ScGa3Al4N8 (Cm)

ScGa3Al4N8 was built from InGa3Al4N8 (Cm; itself made from AlN by substitution) by replacing In by Sc.

How was it computed?
We optimised the atoms and lattice with plane-wave r2SCAN in VASP, keeping the symmetry. We then ran the hybrid PBEsol0 (VASP) on the result. For comparison we relaxed it with PBEsol (VASP).

Computing times, on virtual CPUs of a shared AMD EPYC server
Method | k-points | One run
r2SCAN (VASP) | 8×5×8 | 3.2 min on 12 CPUs
PBEsol (VASP) | 8×5×8 | 3.7 min on 8 CPUs
PBEsol0 (VASP) | 5×3×5 | 42 min on 16 CPUs
One run is the wall time to compute the 16-atom cell from scratch, at fixed geometry with those k-points, plus any analysis of its bands, orbitals and charges, which differs between methods.

Where are the atoms?
data_ScGa3Al4N8
_symmetry_space_group_name_H-M 'Cm'
_symmetry_Int_Tables_number 8
_cell_length_a 21.174
_cell_length_b 3.183
_cell_length_c 5.542
_cell_angle_alpha 90
_cell_angle_beta 105.16
_cell_angle_gamma 90
loop_
_atom_site_label
_atom_site_fract_x
_atom_site_fract_y
_atom_site_fract_z
N1 0.2772 0 0.9492
N2 0.8996 0 0.2408
N3 0.7803 0 0.4425
N4 0.4057 0 0.73
N5 0.532 0 0.1745
N6 0.1526 0 0.4954
N7 0.0333 0 0.7216
N8 0.6578 0 0.9844
Al1 0.7508 0 0.0846
Al2 0.8737 0 0.5421
Al3 0.1264 0 0.8009
Al4 0.5009 0 0.8318
Ga1 0.3729 0 0.0365
Ga2 0.2488 0 0.5834
Ga3 0.6263 0 0.2868
Sc1 0.0016 0 0.3355

What is known of its stability?
At 0 K, the machine-learned potential MACE-MPA-0 finds no imaginary vibration in a supercell of 32 atoms.

What does the calculation predict?
Property | Method and value
Band gap (eV) | r2SCAN gives 3.61, PBEsol0 gives 5.04, PBEsol gives 3.06
Formation energy (eV/atom) | r2SCAN gives −1.294, PBEsol gives −1.174
Volume per atom (Å³) | r2SCAN gives 11.27, PBEsol gives 11.25
Harmonic-mean electron mass (m_e) | r2SCAN gives 0.276, PBEsol gives 0.264

In r2SCAN the gap is nearly direct; the valence edge is mainly N p; the conduction edge is mainly N s and Ga s.